Relaxed structures: Bi2Se3

The amount of As in Bi2Se3 was varied, by putting it in place of one Se atom (3-fold site) in cells of 35, 20 and 10 atoms. In each cell the atoms and the lattice relaxed.

As substituting for Se (3-fold site) in Bi2Se3 (R-3m), 4.76% As, spin-polarized, relaxed in PBE+D3(BJ) (Quantum ESPRESSO):
{"group": "R3", "cell": {"a": 10.924, "c": 28.312}, "sites": [["As", "3a", 0, 0, 0.9387], ["Bi", "3a", 0, 0, 0.5428], ["Bi", "3a", 0, 0, 0.7417], ["Bi", "9b", 0.0463, 0.2373, 0.4086], ["Bi", "9b", 0.0482, 0.2389, 0.2095], ["Bi", "9b", 0.1421, 0.7151, 0.7413], ["Bi", "9b", 0.1486, 0.7129, 0.5477], ["Se", "3a", 0, 0, 0.1424], ["Se", "3a", 0, 0, 0.3522], ["Se", "9b", 0.0465, 0.2367, 0.5994], ["Se", "9b", 0.0471, 0.2358, 0.0184], ["Se", "9b", 0.0475, 0.2385, 0.8091], ["Se", "9b", 0.1433, 0.714, 0.1416], ["Se", "9b", 0.1437, 0.7143, 0.3524], ["Se", "9b", 0.1445, 0.7147, 0.9327]]}

As substituting for Se (3-fold site) in Bi2Se3 (R-3m), 8.33% As, relaxed in PBE+D3(BJ) (Quantum ESPRESSO):
{"group": "R3m", "cell": {"a": 8.246, "c": 28.157}, "sites": [["As", "3a", 0, 0, 0.2953], ["Bi", "3a", 0, 0, 0.0962], ["Bi", "3a", 0, 0, 0.8993], ["Bi", "9b", 0.0018, 0.5009, 0.0992], ["Bi", "9b", 0.0073, 0.5036, 0.9043], ["Se", "3a", 0, 0, 0.4979], ["Se", "3a", 0, 0, 0.7092], ["Se", "9b", 0.1676, 0.3353, 0.8323], ["Se", "9b", 0.1677, 0.3354, 0.624], ["Se", "9b", 0.1679, 0.3358, 0.0409]]}

As substituting for Se (3-fold site) in Bi2Se3 (R-3m), 16.7% As, relaxed in PBE+D3(BJ) (Quantum ESPRESSO):
10
Lattice="2.0549 3.5591 0 -2.0549 3.5591 0 0 2.3728 18.7459" pbc="T T T"
Se 0 7.118 0.055
Bi 0 2.373 1.885
Se 0 4.746 3.528
Se 0 7.118 5.872
Bi 0 2.373 7.461
Se 0 4.746 9.427
Bi 0 7.118 11.338
Se 0 2.373 12.96
As 0 4.746 15.174
Bi 0 7.118 16.655
